Relaxed structures: VRh2Sn

Films of VRh2Sn with (100) faces were cut to different thicknesses. Each has the bulk's composition, and bare surfaces. The in-plane lattice was held at the bulk's, and all atoms relaxed.

VRh2Sn (I4/mmm), spin-polarized, relaxed in PBEsol (VASP):
{"group": "I4/mmm", "cell": {"a": 4.019, "c": 7.336}, "sites": [["Rh", "4d", 0, 0.5, 0.25], ["Sn", "2a", 0, 0, 0], ["V", "2b", 0, 0, 0.5]]}

The (100) surface of VRh2Sn (I4/mmm), 4.0 Å film, spin-polarized, relaxed in PBEsol (VASP):
8
Lattice="4.019 0 0 0 7.3356 0 0 0 15.0095" pbc="T T F"
Sn 2.01 3.668 5.97
Rh 0 1.465 6.682
Rh 0 5.87 6.682
V 2.01 0 7.051
V 0 3.668 7.959
Rh 2.01 2.202 8.328
Rh 2.01 5.133 8.328
Sn 0 0 9.04

The (100) surface of VRh2Sn (I4/mmm), 6.0 Å film, spin-polarized, relaxed in PBEsol (VASP):
12
Lattice="4.019 0 0 0 7.3356 0 0 0 17.019" pbc="T T F"
Sn 2.01 3.668 6.2
V 2.01 0 6.605
Rh 0 1.914 6.636
Rh 0 5.422 6.636
Sn 0 0 8.51
Rh 2.01 1.976 8.51
V 0 3.668 8.51
Rh 2.01 5.36 8.51
V 2.01 0 10.414
Rh 0 1.914 10.383
Rh 0 5.422 10.383
Sn 2.01 3.668 10.819

The (100) surface of VRh2Sn (I4/mmm), 8.0 Å film, spin-polarized, relaxed in PBEsol (VASP):
16
Lattice="4.019 0 0 0 7.3356 0 0 0 19.0286" pbc="T T F"
Sn 2.01 3.668 6.223
V 2.01 0 6.591
Rh 0 1.866 6.643
Rh 0 5.47 6.643
V 0 3.668 8.387
Sn 0 0 8.546
Rh 2.01 1.875 8.502
Rh 2.01 5.46 8.502
Rh 0 1.793 10.526
Sn 2.01 3.668 10.482
Rh 0 5.543 10.526
V 2.01 0 10.642
Rh 2.01 1.802 12.386
V 0 3.668 12.438
Rh 2.01 5.534 12.386
Sn 0 0 12.806
